Relaxed structures: Sn4S3SeTe4

One point defect at a time was put into Sn4S3SeTe4: Se-on-S antisite (site 3 of 3); Sn vacancy (site 1 of 4); Te vacancy (site 1 of 4). The perfect cell has 36 atoms. Its lattice was held, and the atoms relaxed.

Sn4S3SeTe4 (P3m1), relaxed in r2SCAN+rVV10:
{"group": "P3m1", "cell": {"a": 3.907, "c": 25.281}, "sites": [["S", "1a", 0, 0, 0.2528], ["S", "1b", "1/3", "2/3", 0.8676], ["S", "1c", "2/3", "1/3", 0.6231], ["Se", "1a", 0, 0, 0.5108], ["Sn", "1b", "1/3", "2/3", 0.1969], ["Sn", "1b", "1/3", "2/3", 0.6787], ["Sn", "1c", "2/3", "1/3", 0.4492], ["Sn", "1c", "2/3", "1/3", 0.9235], ["Te", "1a", 0, 0, 0.7504], ["Te", "1a", 0, 0, 0.995], ["Te", "1b", "1/3", "2/3", 0.3768], ["Te", "1c", "2/3", "1/3", 0.1254]]}

A neutral Se-on-S antisite (site 3 of 3) in Sn4S3SeTe4 (P3m1), 36-atom cell, relaxed in r2SCAN+D3(BJ):
{"group": "P31m", "cell": {"a": 6.767, "c": 25.258}, "sites": [["S", "2b", "1/3", "2/3", 0.2518], ["S", "3c", 0, 0.3332, 0.8673], ["S", "3c", 0, 0.6667, 0.6233], ["Se", "1a", 0, 0, 0.2575], ["Se", "1a", 0, 0, 0.5114], ["Se", "2b", "1/3", "2/3", 0.5115], ["Sn", "3c", 0, 0.3333, 0.6788], ["Sn", "3c", 0, 0.338, 0.1958], ["Sn", "3c", 0, 0.6666, 0.923], ["Sn", "3c", 0, 0.6667, 0.4499], ["Te", "1a", 0, 0, 0.7502], ["Te", "1a", 0, 0, 0.9943], ["Te", "2b", "1/3", "2/3", 0.7502], ["Te", "2b", "1/3", "2/3", 0.9943], ["Te", "3c", 0, 0.3344, 0.3777], ["Te", "3c", 0, 0.668, 0.1244]]}

A neutral Se-on-S antisite (site 3 of 3) in Sn4S3SeTe4 (P3m1), 36-atom cell, relaxed in rVV10:
{"group": "P31m", "cell": {"a": 6.934, "c": 24.637}, "sites": [["S", "2b", "1/3", "2/3", 0.2545], ["S", "3c", 0, 0.333, 0.8629], ["S", "3c", 0, 0.6666, 0.6202], ["Se", "1a", 0, 0, 0.2612], ["Se", "1a", 0, 0, 0.5161], ["Se", "2b", "1/3", "2/3", 0.5162], ["Sn", "3c", 0, 0.3333, 0.6784], ["Sn", "3c", 0, 0.3392, 0.1958], ["Sn", "3c", 0, 0.6663, 0.9217], ["Sn", "3c", 0, 0.667, 0.4512], ["Te", "1a", 0, 0, 0.7553], ["Te", "1a", 0, 0, 0.9994], ["Te", "2b", "1/3", "2/3", 0.7553], ["Te", "2b", "1/3", "2/3", 0.9996], ["Te", "3c", 0, 0.3356, 0.374], ["Te", "3c", 0, 0.6677, 0.118]]}

A neutral Sn vacancy (site 1 of 4) in Sn4S3SeTe4 (P3m1), 36-atom cell, relaxed in r2SCAN+D3(BJ):
35
Lattice="5.8606 -3.3836 0 0 -6.7673 0 0 0 -25.2581" pbc="T T T"
Sn 2.304 -5.855 -23.554
Sn 0.353 -2.466 -23.557
Sn 4.189 -2.428 -23.646
S 2.399 -1.401 -22.092
S 0.314 -4.868 -21.869
S 4.37 -4.627 -21.869
Te 0.198 -0.125 -20.489
Te 3.518 -7.196 -19.162
Te 2.131 -2.839 -19.16
Sn 4.048 -6.942 -16.453
Sn 2.175 -3.419 -16.45
S 0.246 -4.704 -15.786
S 4.198 -4.629 -15.786
S 2.31 -8.1 -15.239
Se 4.202 -6.903 -12.662
Se 2.218 -3.572 -12.662
Se 0.266 -0.154 -12.682
Sn 2.217 -5.796 -11.112
Sn 0.266 -2.407 -11.112
Sn 4.189 -2.419 -11.136
Te 0.26 -4.67 -9.311
Te 4.173 -4.659 -9.311
Te 2.233 -1.291 -9.332
S 4.168 -6.926 -6.365
S 2.217 -3.536 -6.365
S 0.261 -0.154 -6.372
Sn 0.268 -4.672 -4.964
Sn 4.176 -4.67 -4.963
Sn 2.221 -1.287 -4.962
Te 2.222 -5.805 -3.175
Te 0.274 -2.412 -3.175
Te 4.184 -2.42 -3.155
Te 4.246 -6.943 -0.137
Te 2.267 -3.606 -0.136
Te 0.356 -0.215 -0.023

A neutral Sn vacancy (site 1 of 4) in Sn4S3SeTe4 (P3m1), 36-atom cell, relaxed in rVV10:
35
Lattice="6.0046 -3.4668 0 0 -6.9335 0 0 0 -24.6367" pbc="T T T"
Sn 4.247 -2.455 -23.074
Sn 2.325 -5.924 -22.941
Sn 0.287 -2.523 -22.938
S 2.399 -1.385 -21.493
S 0.387 -4.997 -21.139
S 4.517 -4.761 -21.144
Te 0.27 -0.156 -19.808
Te 3.679 -7.408 -18.759
Te 2.257 -2.952 -18.76
Sn 4.338 -7.211 -16.019
Sn 2.404 -3.628 -16.023
S 0.427 -4.977 -15.408
S 4.515 -4.827 -15.399
S 2.562 -1.487 -14.776
Se 0.39 -0.234 -12.486
Se 4.43 -7.125 -12.436
Se 2.372 -3.753 -12.437
Sn 2.358 -6.005 -10.855
Sn 0.368 -2.518 -10.853
Sn 4.399 -2.549 -10.923
Te 0.312 -4.833 -9.007
Te 4.334 -4.799 -9.008
Te 2.369 -1.374 -9.035
S 4.053 -6.976 -6.325
S 2.058 -3.498 -6.325
S 0.059 -0.04 -6.328
Sn 0.095 -4.676 -4.876
Sn 4.092 -4.686 -4.874
Sn 2.088 -1.211 -4.889
Te 2.085 -5.855 -3.015
Te 0.104 -2.354 -3.014
Te 4.112 -2.378 -2.979
Te 4.289 -7.086 -0.256
Te 2.276 -3.639 -0.258
Te 0.336 -0.197 -0.076

A neutral Te vacancy (site 1 of 4) in Sn4S3SeTe4 (P3m1), 36-atom cell, relaxed in r2SCAN+D3(BJ) (doubtful: the cells may differ in a second way, such as a distortion that only some of them made, so their differences needn't come from the stated change):
35
Lattice="5.8606 -3.3836 0 0 -6.7673 0 0 0 -25.2581" pbc="T T T"
Sn 1.901 -5.632 -23.601
Sn 3.94 -2.397 -23.601
Sn 5.578 -5.864 -22.789
S 1.826 -1.263 -22.358
S 5.689 -8.113 -21.849
S 3.686 -4.643 -21.849
Te 3.764 -6.911 -18.888
Te 1.832 -3.486 -18.896
Te 5.764 -3.529 -18.896
Sn 5.744 -8.021 -17.111
Sn 3.793 -4.642 -17.111
Sn 1.835 -1.257 -17.065
S 5.739 -5.771 -15.696
S 1.84 -5.746 -15.701
S 3.811 -2.392 -15.701
Se 3.842 -6.866 -12.937
Se 1.895 -3.478 -12.943
Se 5.802 -3.479 -12.943
Sn 1.893 -5.733 -11.388
Sn 5.806 -5.732 -11.392
Sn 3.849 -2.353 -11.388
Te 5.816 -7.984 -9.578
Te 3.861 -4.597 -9.578
Te 1.9 -1.22 -9.574
S 4.012 -6.768 -6.517
S 0.167 -6.667 -6.386
S 2.177 -3.381 -6.386
Sn 2.165 -7.835 -5.176
Sn 4.113 -4.51 -5.055
Sn 0.157 -4.426 -5.055
Te 4.004 -8.772 -2.735
Te 2.273 -5.773 -2.735
Te 1.801 -3.212 -1.437
Te 0.126 -0.31 -1.437
Te 4.62 -6.417 -0.015

A neutral Te vacancy (site 1 of 4) in Sn4S3SeTe4 (P3m1), 36-atom cell, relaxed in rVV10 (doubtful: the cells may differ in a second way, such as a distortion that only some of them made, so their differences needn't come from the stated change):
35
Lattice="6.0046 -3.4668 0 0 -6.9335 0 0 0 -24.6367" pbc="T T T"
Sn 1.906 -5.793 -22.972
Sn 3.997 -2.48 -22.972
Sn 5.757 -5.983 -22.172
S 1.891 -1.282 -21.667
S 5.883 -8.308 -21.238
S 3.807 -4.713 -21.238
Te 3.835 -7.093 -18.516
Te 5.931 -3.626 -18.513
Te 1.881 -3.545 -18.513
Sn 5.887 -8.214 -16.686
Sn 3.89 -4.756 -16.686
Sn 1.885 -1.285 -16.594
S 1.892 -5.876 -15.229
S 5.871 -5.918 -15.224
S 3.918 -2.451 -15.229
Se 3.911 -7.049 -12.766
Se 1.924 -3.573 -12.772
Se 5.929 -3.575 -12.772
Sn 1.923 -5.885 -11.166
Sn 5.932 -5.882 -11.173
Sn 3.925 -2.42 -11.166
Te 5.952 -8.185 -9.297
Te 3.948 -4.714 -9.297
Te 1.937 -1.256 -9.294
S 4.139 -6.917 -6.415
S 0.17 -6.811 -6.337
S 2.247 -3.475 -6.337
Sn 2.208 -8.033 -5.099
Sn 4.218 -4.597 -4.96
Sn 0.184 -4.543 -4.96
Te 4.102 -8.969 -2.576
Te 2.344 -5.924 -2.576
Te 1.793 -3.261 -1.28
Te 0.128 -0.377 -1.28
Te 4.753 -6.563 -0.071

A neutral Te vacancy (site 1 of 4) in Sn4S3SeTe4 (P3m1), 36-atom cell, relaxed in r2SCAN+rVV10 (doubtful: the cells may differ in a second way, such as a distortion that only some of them made, so their differences needn't come from the stated change):
35
Lattice="5.8607 -3.3837 0 0 -6.7673 0 0 0 -25.281" pbc="T T T"
Sn 1.892 -5.631 -23.629
Sn 3.937 -2.405 -23.629
Sn 5.574 -5.866 -22.81
S 1.825 -1.264 -22.383
S 5.688 -8.118 -21.869
S 3.681 -4.641 -21.869
Te 3.762 -6.912 -18.916
Te 1.831 -3.485 -18.923
Te 5.764 -3.531 -18.923
Sn 5.743 -8.021 -17.134
Sn 3.793 -4.642 -17.134
Sn 1.835 -1.258 -17.085
S 5.738 -5.771 -15.713
S 1.84 -5.745 -15.719
S 3.812 -2.393 -15.719
Se 1.9 -3.476 -12.954
Se 5.808 -3.476 -12.954
Se 3.847 -6.863 -12.948
Sn 1.899 -5.73 -11.395
Sn 5.811 -5.729 -11.4
Sn 3.854 -2.35 -11.395
Te 5.822 -7.981 -9.58
Te 3.867 -4.594 -9.58
Te 1.905 -1.217 -9.576
S 4.011 -6.768 -6.52
S 0.164 -6.664 -6.39
S 2.178 -3.385 -6.39
Sn 2.161 -7.837 -5.175
Sn 4.114 -4.511 -5.053
Sn 0.157 -4.424 -5.053
Te 4.005 -8.77 -2.733
Te 2.275 -5.774 -2.733
Te 1.797 -3.209 -1.429
Te 0.126 -0.315 -1.429
Te 4.612 -6.422 -0.015
